Relaxed structures: Mo2RhPt

In Mo2RhPt, every Pt atom was replaced by Al, Cu or Ir. Each began in the structure of Mo2RhPt, and the atoms and the lattice relaxed within its symmetry.

Mo2RhAl (Pmmm), relaxed in LDA (SIESTA):
{"group": "Pmmm", "cell": {"a": 2.709, "b": 4.165, "c": 5.073}, "sites": [["Al", "1h", 0.5, 0.5, 0.5], ["Mo", "2q", 0, 0, 0.2541], ["Rh", "1f", 0.5, 0.5, 0]]}

Mo2RhCu (Pmmm), relaxed in LDA (SIESTA):
{"group": "Pmmm", "cell": {"a": 2.656, "b": 3.912, "c": 5.228}, "sites": [["Cu", "1h", 0.5, 0.5, 0.5], ["Mo", "2q", 0, 0, 0.2535], ["Rh", "1f", 0.5, 0.5, 0]]}

Mo2RhCu (Pmmm), held on the lattice of Mo2RhPt, relaxed in r2SCAN (our DFT code):
{"group": "Pmmm", "cell": {"a": 2.713, "b": 4.019, "c": 5.436}, "sites": [["Cu", "1h", 0.5, 0.5, 0.5], ["Mo", "2q", 0, 0, 0.2531], ["Rh", "1f", 0.5, 0.5, 0]]}
